Relaxed structures: Hf3TiO8

Hydrostatic pressure was applied to Hf3TiO8. The atoms and the lattice relaxed at each pressure.

Hf3TiO8 (R-3m), unstable to distortion according to a learned potential, relaxed in HSE06 (VASP):
{"group": "R-3m", "cell": {"a": 3.525, "c": 34.166}, "sites": [["Hf", "3b", 0, 0, 0.5], ["Hf", "6c", 0, 0, 0.2527], ["O", "6c", 0, 0, 0.0592], ["O", "6c", 0, 0, 0.1883], ["O", "6c", 0, 0, 0.3153], ["O", "6c", 0, 0, 0.4356], ["Ti", "3a", 0, 0, 0]]}

Hf3TiO8 (R-3m), unstable to distortion according to a learned potential, relaxed in PBEsol (VASP):
{"group": "R-3m", "cell": {"a": 3.525, "c": 34.108}, "sites": [["Hf", "3b", 0, 0, 0.5], ["Hf", "6c", 0, 0, 0.2527], ["O", "6c", 0, 0, 0.0594], ["O", "6c", 0, 0, 0.1882], ["O", "6c", 0, 0, 0.3153], ["O", "6c", 0, 0, 0.4357], ["Ti", "3a", 0, 0, 0]]}

Hf3TiO8 (R-3m), at 4 GPa, relaxed in HSE06 (VASP):
{"group": "R-3m", "cell": {"a": 3.508, "c": 34.007}, "sites": [["Hf", "3b", 0, 0, 0.5], ["Hf", "6c", 0, 0, 0.2527], ["O", "6c", 0, 0, 0.0592], ["O", "6c", 0, 0, 0.1883], ["O", "6c", 0, 0, 0.3153], ["O", "6c", 0, 0, 0.4357], ["Ti", "3a", 0, 0, 0]]}

Hf3TiO8 (R-3m), at 4 GPa, relaxed in PBEsol (VASP):
{"group": "R-3m", "cell": {"a": 3.509, "c": 33.943}, "sites": [["Hf", "3b", 0, 0, 0.5], ["Hf", "6c", 0, 0, 0.2527], ["O", "6c", 0, 0, 0.0594], ["O", "6c", 0, 0, 0.1883], ["O", "6c", 0, 0, 0.3154], ["O", "6c", 0, 0, 0.4357], ["Ti", "3a", 0, 0, 0]]}

Hf3TiO8 (R-3m), at 4 GPa, relaxed in r2SCAN (VASP):
{"group": "R-3m", "cell": {"a": 3.518, "c": 34.084}, "sites": [["Hf", "3b", 0, 0, 0.5], ["Hf", "6c", 0, 0, 0.2525], ["O", "6c", 0, 0, 0.0595], ["O", "6c", 0, 0, 0.1882], ["O", "6c", 0, 0, 0.3152], ["O", "6c", 0, 0, 0.4358], ["Ti", "3a", 0, 0, 0]]}

Hf3TiO8 (R-3m), at 8 GPa, relaxed in HSE06 (VASP):
{"group": "R-3m", "cell": {"a": 3.493, "c": 33.855}, "sites": [["Hf", "3b", 0, 0, 0.5], ["Hf", "6c", 0, 0, 0.2527], ["O", "6c", 0, 0, 0.0592], ["O", "6c", 0, 0, 0.1883], ["O", "6c", 0, 0, 0.3154], ["O", "6c", 0, 0, 0.4357], ["Ti", "3a", 0, 0, 0]]}

Hf3TiO8 (R-3m), at 8 GPa, relaxed in PBEsol (VASP):
{"group": "R-3m", "cell": {"a": 3.493, "c": 33.782}, "sites": [["Hf", "3b", 0, 0, 0.5], ["Hf", "6c", 0, 0, 0.2527], ["O", "6c", 0, 0, 0.0594], ["O", "6c", 0, 0, 0.1883], ["O", "6c", 0, 0, 0.3155], ["O", "6c", 0, 0, 0.4357], ["Ti", "3a", 0, 0, 0]]}

Hf3TiO8 (R-3m), at 8 GPa, relaxed in r2SCAN (VASP):
{"group": "R-3m", "cell": {"a": 3.503, "c": 33.928}, "sites": [["Hf", "3b", 0, 0, 0.5], ["Hf", "6c", 0, 0, 0.2525], ["O", "6c", 0, 0, 0.0595], ["O", "6c", 0, 0, 0.1882], ["O", "6c", 0, 0, 0.3153], ["O", "6c", 0, 0, 0.4358], ["Ti", "3a", 0, 0, 0]]}

Hf3TiO8 (R-3m), at 12 GPa, relaxed in HSE06 (VASP):
{"group": "R-3m", "cell": {"a": 3.479, "c": 33.71}, "sites": [["Hf", "3b", 0, 0, 0.5], ["Hf", "6c", 0, 0, 0.2527], ["O", "6c", 0, 0, 0.0592], ["O", "6c", 0, 0, 0.1883], ["O", "6c", 0, 0, 0.3155], ["O", "6c", 0, 0, 0.4357], ["Ti", "3a", 0, 0, 0]]}

Hf3TiO8 (R-3m), at 12 GPa, relaxed in PBEsol (VASP):
{"group": "R-3m", "cell": {"a": 3.478, "c": 33.632}, "sites": [["Hf", "3b", 0, 0, 0.5], ["Hf", "6c", 0, 0, 0.2527], ["O", "6c", 0, 0, 0.0594], ["O", "6c", 0, 0, 0.1883], ["O", "6c", 0, 0, 0.3156], ["O", "6c", 0, 0, 0.4357], ["Ti", "3a", 0, 0, 0]]}

Hf3TiO8 (R-3m), at 12 GPa, relaxed in r2SCAN (VASP):
{"group": "R-3m", "cell": {"a": 3.488, "c": 33.781}, "sites": [["Hf", "3b", 0, 0, 0.5], ["Hf", "6c", 0, 0, 0.2525], ["O", "6c", 0, 0, 0.0595], ["O", "6c", 0, 0, 0.1883], ["O", "6c", 0, 0, 0.3154], ["O", "6c", 0, 0, 0.4358], ["Ti", "3a", 0, 0, 0]]}

Hf3TiO8 (R-3m), at 16 GPa, relaxed in HSE06 (VASP):
{"group": "R-3m", "cell": {"a": 3.465, "c": 33.572}, "sites": [["Hf", "3b", 0, 0, 0.5], ["Hf", "6c", 0, 0, 0.2527], ["O", "6c", 0, 0, 0.0592], ["O", "6c", 0, 0, 0.1883], ["O", "6c", 0, 0, 0.3155], ["O", "6c", 0, 0, 0.4357], ["Ti", "3a", 0, 0, 0]]}

Hf3TiO8 (R-3m), at 16 GPa, relaxed in PBEsol (VASP):
{"group": "R-3m", "cell": {"a": 3.465, "c": 33.487}, "sites": [["Hf", "3b", 0, 0, 0.5], ["Hf", "6c", 0, 0, 0.2527], ["O", "6c", 0, 0, 0.0594], ["O", "6c", 0, 0, 0.1883], ["O", "6c", 0, 0, 0.3157], ["O", "6c", 0, 0, 0.4357], ["Ti", "3a", 0, 0, 0]]}

Hf3TiO8 (R-3m), at 16 GPa, relaxed in r2SCAN (VASP):
{"group": "R-3m", "cell": {"a": 3.474, "c": 33.64}, "sites": [["Hf", "3b", 0, 0, 0.5], ["Hf", "6c", 0, 0, 0.2525], ["O", "6c", 0, 0, 0.0595], ["O", "6c", 0, 0, 0.1883], ["O", "6c", 0, 0, 0.3154], ["O", "6c", 0, 0, 0.4358], ["Ti", "3a", 0, 0, 0]]}
